Relaxed structures: ZrCoCu2

In ZrCoCu2, a fraction x of the Zr atoms was replaced by Ti. Every composition used one cell of 12 atoms with 3 of these sites, and the atoms and the lattice relaxed.

ZrCoCu2 (Fmmm), relaxed in r2SCAN (our DFT code):
{"group": "Fmmm", "cell": {"a": 5.089, "b": 5.093, "c": 8.298}, "sites": [["Co", "4b", 0, 0, 0.5], ["Cu", "8f", 0.25, 0.25, 0.25], ["Zr", "4a", 0, 0, 0]]}

ZrCoCu2 (Fmmm), relaxed in PBEsol (our DFT code):
{"group": "Fmmm", "cell": {"a": 5.063, "b": 5.066, "c": 8.24}, "sites": [["Co", "4b", 0, 0, 0.5], ["Cu", "8f", 0.25, 0.25, 0.25], ["Zr", "4a", 0, 0, 0]]}

ZrCoCu2 (Fmmm), relaxed in BEEF-vdW (VASP):
{"group": "Fmmm", "cell": {"a": 5.167, "b": 5.172, "c": 8.418}, "sites": [["Co", "4b", 0, 0, 0.5], ["Cu", "8f", 0.25, 0.25, 0.25], ["Zr", "4a", 0, 0, 0]]}

ZrCoCu2 (Fmmm), relaxed in HSE06 (our DFT code):
{"group": "Fmmm", "cell": {"a": 5.052, "b": 5.055, "c": 8.46}, "sites": [["Co", "4b", 0, 0, 0.5], ["Cu", "8f", 0.25, 0.25, 0.25], ["Zr", "4a", 0, 0, 0]]}

Zr2TiCo3Cu6 (Fmmm), relaxed in PBEsol (our DFT code):
{"group": "Fmmm", "cell": {"a": 4.996, "b": 8.162, "c": 14.996}, "sites": [["Co", "4b", 0, 0, 0.5], ["Co", "8i", 0, 0, 0.1609], ["Cu", "8f", 0.25, 0.25, 0.25], ["Cu", "16j", 0.25, 0.25, 0.0808], ["Ti", "4a", 0, 0, 0], ["Zr", "8i", 0, 0, 0.3335]]}

Zr2TiCo3Cu6 (Fmmm), relaxed in BEEF-vdW (VASP):
{"group": "Fmmm", "cell": {"a": 5.094, "b": 8.352, "c": 15.288}, "sites": [["Co", "4b", 0, 0, 0.5], ["Co", "8i", 0, 0, 0.1605], ["Cu", "8f", 0.25, 0.25, 0.25], ["Cu", "16j", 0.25, 0.25, 0.0808], ["Ti", "4a", 0, 0, 0], ["Zr", "8i", 0, 0, 0.3333]]}

Zr2TiCo3Cu6 (Fmmm), relaxed in HSE06 (our DFT code):
{"group": "Fmmm", "cell": {"a": 4.987, "b": 8.38, "c": 14.947}, "sites": [["Co", "4b", 0, 0, 0.5], ["Co", "8i", 0, 0, 0.1596], ["Cu", "8f", 0.25, 0.25, 0.25], ["Cu", "16j", 0.25, 0.25, 0.0811], ["Ti", "4a", 0, 0, 0], ["Zr", "8i", 0, 0, 0.3332]]}

ZrTi2Co3Cu6 (Fmmm), relaxed in PBEsol (our DFT code):
{"group": "Fmmm", "cell": {"a": 4.928, "b": 8.073, "c": 14.796}, "sites": [["Co", "4b", 0, 0, 0.5], ["Co", "8i", 0, 0, 0.1726], ["Cu", "8f", 0.25, 0.25, 0.25], ["Cu", "16j", 0.25, 0.25, 0.0862], ["Ti", "8i", 0, 0, 0.3331], ["Zr", "4a", 0, 0, 0]]}

ZrTi2Co3Cu6 (Fmmm), relaxed in HSE06 (our DFT code):
{"group": "Fmmm", "cell": {"a": 4.918, "b": 8.284, "c": 14.742}, "sites": [["Co", "4a", 0, 0, 0], ["Co", "8i", 0, 0, 0.3261], ["Cu", "8f", 0.25, 0.25, 0.25], ["Cu", "16j", 0.25, 0.25, 0.0858], ["Ti", "8i", 0, 0, 0.1668], ["Zr", "4b", 0, 0, 0.5]]}

TiCoCu2 (Fmmm), relaxed in r2SCAN (our DFT code):
{"group": "Fmmm", "cell": {"a": 4.874, "b": 4.877, "c": 8.033}, "sites": [["Co", "4b", 0, 0, 0.5], ["Cu", "8f", 0.25, 0.25, 0.25], ["Ti", "4a", 0, 0, 0]]}

TiCoCu2 (Fmmm), relaxed in PBEsol (our DFT code):
{"group": "Fmmm", "cell": {"a": 4.86, "b": 4.862, "c": 7.975}, "sites": [["Co", "4b", 0, 0, 0.5], ["Cu", "8f", 0.25, 0.25, 0.25], ["Ti", "4a", 0, 0, 0]]}

TiCoCu2 (started in Fmmm), relaxed in BEEF-vdW (VASP):
{"group": "I4/mmm", "cell": {"a": 3.499, "c": 8.167}, "sites": [["Co", "2b", 0, 0, 0.5], ["Cu", "4d", 0, 0.5, 0.25], ["Ti", "2a", 0, 0, 0]]}

TiCoCu2 (Fmmm), relaxed in HSE06 (our DFT code):
{"group": "Fmmm", "cell": {"a": 4.846, "b": 4.85, "c": 8.171}, "sites": [["Co", "4b", 0, 0, 0.5], ["Cu", "8f", 0.25, 0.25, 0.25], ["Ti", "4a", 0, 0, 0]]}
